Relaxed structures: Hf2SnSe6

Biaxial strain was applied to Hf2SnSe6 in the (0001) plane. Positive strain is tensile. The atoms and the rest of the lattice relaxed, so that the only stress is the imposed one.

Hf2SnSe6 (P-3m1), relaxed in HSE06+D3 (VASP):
{"group": "P-3m1", "cell": {"a": 3.764, "c": 19.039}, "sites": [["Hf", "2c", 0, 0, 0.1659], ["Se", "2d", "1/3", "2/3", 0.247], ["Se", "2d", "1/3", "2/3", 0.5829], ["Se", "2d", "1/3", "2/3", 0.9152], ["Sn", "1b", 0, 0, 0.5]]}

Hf2SnSe6 (P-3m1), relaxed in rVV10 (our DFT code):
{"group": "P-3m1", "cell": {"a": 3.835, "c": 18.591}, "sites": [["Hf", "2c", 0, 0, 0.1657], ["Se", "2d", "1/3", "2/3", 0.2503], ["Se", "2d", "1/3", "2/3", 0.5881], ["Se", "2d", "1/3", "2/3", 0.9187], ["Sn", "1b", 0, 0, 0.5]]}

Hf2SnSe6 (P-3m1), relaxed in LDA (GPAW):
{"group": "P-3m1", "cell": {"a": 3.709, "c": 18.003}, "sites": [["Hf", "2c", 0, 0, 0.1656], ["Se", "2d", "1/3", "2/3", 0.2519], ["Se", "2d", "1/3", "2/3", 0.5889], ["Se", "2d", "1/3", "2/3", 0.9205], ["Sn", "1b", 0, 0, 0.5]]}

Hf2SnSe6 (P-3m1), relaxed in optB88-vdW (CP2K):
{"group": "P-3m1", "cell": {"a": 3.81, "c": 18.707}, "sites": [["Hf", "2c", 0, 0, 0.1647], ["Se", "2d", "1/3", "2/3", 0.2478], ["Se", "2d", "1/3", "2/3", 0.5876], ["Se", "2d", "1/3", "2/3", 0.9184], ["Sn", "1b", 0, 0, 0.5]]}

Hf2SnSe6 (P-3m1), +0.5% biaxial strain in the (0001) plane, relaxed in HSE06+D3 (VASP):
{"group": "P-3m1", "cell": {"a": 3.782, "c": 19.0}, "sites": [["Hf", "2c", 0, 0, 0.166], ["Se", "2d", "1/3", "2/3", 0.2468], ["Se", "2d", "1/3", "2/3", 0.5827], ["Se", "2d", "1/3", "2/3", 0.9148], ["Sn", "1b", 0, 0, 0.5]]}

Hf2SnSe6 (P-3m1), +0.5% biaxial strain in the (0001) plane, relaxed in rVV10 (our DFT code):
{"group": "P-3m1", "cell": {"a": 3.854, "c": 18.532}, "sites": [["Hf", "2c", 0, 0, 0.1658], ["Se", "2d", "1/3", "2/3", 0.2501], ["Se", "2d", "1/3", "2/3", 0.5881], ["Se", "2d", "1/3", "2/3", 0.9185], ["Sn", "1b", 0, 0, 0.5]]}

Hf2SnSe6 (P-3m1), +0.5% biaxial strain in the (0001) plane, relaxed in r2SCAN+D3(BJ) (our DFT code):
{"group": "P-3m1", "cell": {"a": 3.794, "c": 18.627}, "sites": [["Hf", "2c", 0, 0, 0.1658], ["Se", "2d", "1/3", "2/3", 0.2484], ["Se", "2d", "1/3", "2/3", 0.585], ["Se", "2d", "1/3", "2/3", 0.9168], ["Sn", "1b", 0, 0, 0.5]]}

Hf2SnSe6 (P-3m1), +0.5% biaxial strain in the (0001) plane, relaxed in LDA (GPAW):
{"group": "P-3m1", "cell": {"a": 3.727, "c": 17.953}, "sites": [["Hf", "2c", 0, 0, 0.1657], ["Se", "2d", "1/3", "2/3", 0.2517], ["Se", "2d", "1/3", "2/3", 0.5888], ["Se", "2d", "1/3", "2/3", 0.9202], ["Sn", "1b", 0, 0, 0.5]]}

Hf2SnSe6 (P-3m1), +1% biaxial strain in the (0001) plane, relaxed in HSE06+D3 (VASP):
{"group": "P-3m1", "cell": {"a": 3.801, "c": 18.949}, "sites": [["Hf", "2c", 0, 0, 0.166], ["Se", "2d", "1/3", "2/3", 0.2466], ["Se", "2d", "1/3", "2/3", 0.5826], ["Se", "2d", "1/3", "2/3", 0.9146], ["Sn", "1b", 0, 0, 0.5]]}

Hf2SnSe6 (P-3m1), +1% biaxial strain in the (0001) plane, relaxed in rVV10 (our DFT code):
{"group": "P-3m1", "cell": {"a": 3.873, "c": 18.472}, "sites": [["Hf", "2c", 0, 0, 0.1658], ["Se", "2d", "1/3", "2/3", 0.25], ["Se", "2d", "1/3", "2/3", 0.588], ["Se", "2d", "1/3", "2/3", 0.9182], ["Sn", "1b", 0, 0, 0.5]]}

Hf2SnSe6 (P-3m1), +1% biaxial strain in the (0001) plane, relaxed in r2SCAN+D3(BJ) (our DFT code):
{"group": "P-3m1", "cell": {"a": 3.813, "c": 18.577}, "sites": [["Hf", "2c", 0, 0, 0.1658], ["Se", "2d", "1/3", "2/3", 0.2482], ["Se", "2d", "1/3", "2/3", 0.5849], ["Se", "2d", "1/3", "2/3", 0.9165], ["Sn", "1b", 0, 0, 0.5]]}

Hf2SnSe6 (P-3m1), +1% biaxial strain in the (0001) plane, relaxed in LDA (GPAW):
{"group": "P-3m1", "cell": {"a": 3.746, "c": 17.902}, "sites": [["Hf", "2c", 0, 0, 0.1658], ["Se", "2d", "1/3", "2/3", 0.2516], ["Se", "2d", "1/3", "2/3", 0.5888], ["Se", "2d", "1/3", "2/3", 0.9198], ["Sn", "1b", 0, 0, 0.5]]}

Hf2SnSe6 (P-3m1), +1.5% biaxial strain in the (0001) plane, relaxed in HSE06+D3 (VASP):
{"group": "P-3m1", "cell": {"a": 3.82, "c": 18.904}, "sites": [["Hf", "2c", 0, 0, 0.1661], ["Se", "2d", "1/3", "2/3", 0.2464], ["Se", "2d", "1/3", "2/3", 0.5824], ["Se", "2d", "1/3", "2/3", 0.9142], ["Sn", "1b", 0, 0, 0.5]]}

Hf2SnSe6 (P-3m1), +1.5% biaxial strain in the (0001) plane, relaxed in rVV10 (our DFT code):
{"group": "P-3m1", "cell": {"a": 3.892, "c": 18.416}, "sites": [["Hf", "2c", 0, 0, 0.1659], ["Se", "2d", "1/3", "2/3", 0.2499], ["Se", "2d", "1/3", "2/3", 0.588], ["Se", "2d", "1/3", "2/3", 0.9179], ["Sn", "1b", 0, 0, 0.5]]}

Hf2SnSe6 (P-3m1), +1.5% biaxial strain in the (0001) plane, relaxed in r2SCAN+D3(BJ) (our DFT code):
{"group": "P-3m1", "cell": {"a": 3.832, "c": 18.524}, "sites": [["Hf", "2c", 0, 0, 0.1659], ["Se", "2d", "1/3", "2/3", 0.2481], ["Se", "2d", "1/3", "2/3", 0.5848], ["Se", "2d", "1/3", "2/3", 0.9163], ["Sn", "1b", 0, 0, 0.5]]}

Hf2SnSe6 (P-3m1), +1.5% biaxial strain in the (0001) plane, relaxed in LDA (GPAW):
{"group": "P-3m1", "cell": {"a": 3.764, "c": 17.85}, "sites": [["Hf", "2c", 0, 0, 0.1659], ["Se", "2d", "1/3", "2/3", 0.2515], ["Se", "2d", "1/3", "2/3", 0.5887], ["Se", "2d", "1/3", "2/3", 0.9194], ["Sn", "1b", 0, 0, 0.5]]}

Hf2SnSe6 (P-3m1), +1.5% biaxial strain in the (0001) plane, relaxed in optB88-vdW (CP2K):
{"group": "P-3m1", "cell": {"a": 3.867, "c": 18.521}, "sites": [["Hf", "2c", 0, 0, 0.1664], ["Se", "2d", "1/3", "2/3", 0.249], ["Se", "2d", "1/3", "2/3", 0.5875], ["Se", "2d", "1/3", "2/3", 0.9164], ["Sn", "1b", 0, 0, 0.5]]}

Hf2SnSe6 (P-3m1), +1.5% biaxial strain in the (0001) plane, other dimensions held, relaxed in HSE06+D3 (VASP):
{"group": "P-3m1", "cell": {"a": 3.82, "c": 19.044}, "sites": [["Hf", "2c", 0, 0, 0.166], ["Se", "2d", "1/3", "2/3", 0.2458], ["Se", "2d", "1/3", "2/3", 0.5819], ["Se", "2d", "1/3", "2/3", 0.9138], ["Sn", "1b", 0, 0, 0.5]]}

Hf2SnSe6 (P-3m1), +1.5% biaxial strain in the (0001) plane, other dimensions held, relaxed in rVV10 (our DFT code):
{"group": "P-3m1", "cell": {"a": 3.892, "c": 18.591}, "sites": [["Hf", "2c", 0, 0, 0.1659], ["Se", "2d", "1/3", "2/3", 0.2492], ["Se", "2d", "1/3", "2/3", 0.5873], ["Se", "2d", "1/3", "2/3", 0.9173], ["Sn", "1b", 0, 0, 0.5]]}

Hf2SnSe6 (P-3m1), +1.5% biaxial strain in the (0001) plane, other dimensions held, relaxed in r2SCAN+D3(BJ) (our DFT code):
{"group": "P-3m1", "cell": {"a": 3.832, "c": 18.671}, "sites": [["Hf", "2c", 0, 0, 0.1658], ["Se", "2d", "1/3", "2/3", 0.2475], ["Se", "2d", "1/3", "2/3", 0.5842], ["Se", "2d", "1/3", "2/3", 0.9157], ["Sn", "1b", 0, 0, 0.5]]}

Hf2SnSe6 (P-3m1), +1.5% biaxial strain in the (0001) plane, other dimensions held, relaxed in LDA (GPAW):
{"group": "P-3m1", "cell": {"a": 3.764, "c": 18.002}, "sites": [["Hf", "2c", 0, 0, 0.1658], ["Se", "2d", "1/3", "2/3", 0.2507], ["Se", "2d", "1/3", "2/3", 0.588], ["Se", "2d", "1/3", "2/3", 0.9189], ["Sn", "1b", 0, 0, 0.5]]}
